Crystal record: Na4NiPdAs4 (C2/m)

This crystal was modelled from K2NiAs2 (Cmcm) by replacing 50% of the Ni by Pd in an ordered pattern, then replacing K by Na.

Method
The geometry is from PBEsol (VASP, 520 eV cutoff) under symmetry constraints. Values from the machine-learned potential PET-OMat-S follow a separate relaxation.

Computing times, on virtual CPUs of a shared server
Method | k-points | One run
PBEsol (VASP) | 5×5×5 | 2.4 min on 2 CPUs
SCAN (VASP) | 5×5×5 | 8.3 min on 4 CPUs
PET-OMat-S | n/a | under 1 s on 1 CPU
One run is the wall time to compute the 10-atom cell from scratch, at fixed geometry with those k-points, plus any analysis of its bands, orbitals and charges, which differs between methods.

The density of states is a broadened average over interpolated bands, and can be 20% or more from the value at the Fermi level itself. The properties listed below are for a state with no moment on Ni.

Structure
The crystal is monoclinic (C2/m). Its primitive cell in POSCAR format:
Na4NiPdAs4
1.0
2.929 -6.7087 0.103
2.929 6.7087 -0.103
0 -0.0902 5.4129
Na Pd Ni As
4 1 1 4
Direct
0.2015 0.7985 0.2551
0.7985 0.2015 0.7449
0.5777 0.4223 0.2567
0.4223 0.5777 0.7433
0 0 0.5
0 0 0
0.6706 0.9045 0.2321
0.3294 0.0955 0.7679
0.9045 0.6706 0.7679
0.0955 0.3294 0.2321

Properties
Property | PBEsol | PET-OMat-S
Formation energy (eV/atom) | −0.386 | −0.387
Volume per atom (Å³) | 21.27 | 22.25
Bulk modulus (GPa) | n/a | 28
Density of states at E_F (states/eV per atom) | 0.18 | n/a

It has no band gap in PBEsol, and the states at the Fermi level are mainly Ni d, As p and Pd d.

Stability
At 0 K, PET-OMat-S finds no imaginary vibration in a supercell of 80 atoms.